Relaxed structures: Co6HfZr2Si6

Shear strain was applied to Co6HfZr2Si6 between [010] and [001]. The strain is the decrease of the right angle between them, in hundredths of a radian. Indices refer to the conventional cell of the ordered crystal (C2/m). On the tetragonal axes of the simpler crystal in which Zr and Hf aren't told apart, [001] is of the type <100> and [010] is of the type <100>. Only the atoms relaxed in the strained cells.

Co6HfZr2Si6 (C2/m), relaxed in r2SCAN (VASP):
{"group": "C2/m", "cell": {"a": 10.273, "b": 3.712, "c": 11.135, "beta": 111.18}, "sites": [["Co", "4i", 0.2492, 0, 0.749], ["Co", "4i", 0.2496, 0.5, 0.5828], ["Co", "4i", 0.2497, 0.5, 0.9162], ["Hf", "2c", 0, 0, 0.5], ["Si", "4i", 0.122, 0.5, 0.3744], ["Si", "4i", 0.1221, 0.5, 0.7067], ["Si", "4i", 0.1227, 0.5, 0.0412], ["Zr", "4i", 0.0001, 0, 0.167]]}

Co6HfZr2Si6 (C2/m), relaxed in PBEsol (GPAW):
{"group": "C2/m", "cell": {"a": 10.28, "b": 3.705, "c": 11.116, "beta": 111.12}, "sites": [["Co", "4i", 0.2492, 0, 0.7493], ["Co", "4i", 0.2494, 0.5, 0.5829], ["Co", "4i", 0.2498, 0.5, 0.9164], ["Hf", "2c", 0, 0, 0.5], ["Si", "4i", 0.1213, 0.5, 0.7069], ["Si", "4i", 0.1215, 0.5, 0.3737], ["Si", "4i", 0.1218, 0.5, 0.0408], ["Zr", "4i", 0.0002, 0, 0.1669]]}

Co6HfZr2Si6 (C2/m), +1.8% shear strain between [010] and [001], relaxed in r2SCAN (VASP):
{"group": "P-1", "cell": {"a": 3.712, "b": 5.45, "c": 10.577, "alpha": 92.63, "beta": 99.19, "gamma": 109.54}, "sites": [["Co", "2i", 0.1665, 0.4168, 0.9162], ["Co", "2i", 0.1668, 0.9165, 0.4172], ["Co", "2i", 0.4998, 0.2505, 0.749], ["Hf", "1h", 0.5, 0.5, 0.5], ["Si", "2i", 0.0847, 0.4625, 0.7067], ["Si", "2i", 0.2478, 0.8697, 0.6256], ["Si", "2i", 0.4185, 0.7957, 0.0412], ["Zr", "2i", 0.1669, 0.1669, 0.167]]}

Co6HfZr2Si6 (C2/m), +1.8% shear strain between [010] and [001], relaxed in PBEsol (GPAW):
{"group": "P-1", "cell": {"a": 3.706, "b": 5.452, "c": 10.566, "alpha": 92.75, "beta": 99.18, "gamma": 109.49}, "sites": [["Co", "2i", 0.1665, 0.916, 0.4171], ["Co", "2i", 0.1666, 0.4168, 0.9164], ["Co", "2i", 0.4998, 0.749, 0.2507], ["Hf", "1h", 0.5, 0.5, 0.5], ["Si", "2i", 0.0858, 0.4644, 0.7069], ["Si", "2i", 0.2479, 0.8693, 0.6262], ["Si", "2i", 0.419, 0.7971, 0.0408], ["Zr", "2i", 0.1666, 0.1665, 0.1669]]}

Co6HfZr2Si6 (C2/m), +3.6% shear strain between [010] and [001], relaxed in r2SCAN (VASP):
{"group": "P-1", "cell": {"a": 3.713, "b": 5.439, "c": 10.549, "alpha": 93.01, "beta": 98.3, "gamma": 109.21}, "sites": [["Co", "2i", 0.1665, 0.4168, 0.9162], ["Co", "2i", 0.1668, 0.9165, 0.4172], ["Co", "2i", 0.4999, 0.2506, 0.749], ["Hf", "1h", 0.5, 0.5, 0.5], ["Si", "2i", 0.0849, 0.4625, 0.7067], ["Si", "2i", 0.248, 0.8698, 0.6256], ["Si", "2i", 0.4185, 0.7956, 0.0412], ["Zr", "2i", 0.1668, 0.1669, 0.167]]}

Co6HfZr2Si6 (C2/m), +3.6% shear strain between [010] and [001], relaxed in PBEsol (GPAW):
{"group": "P-1", "cell": {"a": 3.706, "b": 5.441, "c": 10.538, "alpha": 93.13, "beta": 98.29, "gamma": 109.17}, "sites": [["Co", "2i", 0.1664, 0.916, 0.4171], ["Co", "2i", 0.1666, 0.4168, 0.9164], ["Co", "2i", 0.4997, 0.749, 0.2507], ["Hf", "1h", 0.5, 0.5, 0.5], ["Si", "2i", 0.0859, 0.4643, 0.707], ["Si", "2i", 0.248, 0.8694, 0.6262], ["Si", "2i", 0.419, 0.7971, 0.0408], ["Zr", "2i", 0.1665, 0.1665, 0.1669]]}

Co6HfZr2Si6 (C2/m), +5.4% shear strain between [010] and [001], relaxed in r2SCAN (VASP):
{"group": "P-1", "cell": {"a": 3.713, "b": 5.428, "c": 10.521, "alpha": 93.39, "beta": 97.4, "gamma": 108.88}, "sites": [["Co", "2i", 0.1664, 0.4168, 0.9162], ["Co", "2i", 0.1667, 0.9165, 0.4172], ["Co", "2i", 0.5, 0.2506, 0.749], ["Hf", "1h", 0.5, 0.5, 0.5], ["Si", "2i", 0.0849, 0.4623, 0.7067], ["Si", "2i", 0.2482, 0.8699, 0.6256], ["Si", "2i", 0.4185, 0.7955, 0.0412], ["Zr", "2i", 0.1667, 0.1669, 0.167]]}

Co6HfZr2Si6 (C2/m), +5.4% shear strain between [010] and [001], relaxed in PBEsol (GPAW):
{"group": "P-1", "cell": {"a": 3.707, "b": 5.43, "c": 10.51, "alpha": 93.51, "beta": 97.4, "gamma": 108.84}, "sites": [["Co", "2i", 0.1663, 0.916, 0.4171], ["Co", "2i", 0.1666, 0.4168, 0.9164], ["Co", "2i", 0.4996, 0.749, 0.2507], ["Hf", "1h", 0.5, 0.5, 0.5], ["Si", "2i", 0.0859, 0.4642, 0.707], ["Si", "2i", 0.2482, 0.8695, 0.6262], ["Si", "2i", 0.419, 0.7969, 0.0409], ["Zr", "2i", 0.1664, 0.1665, 0.1668]]}
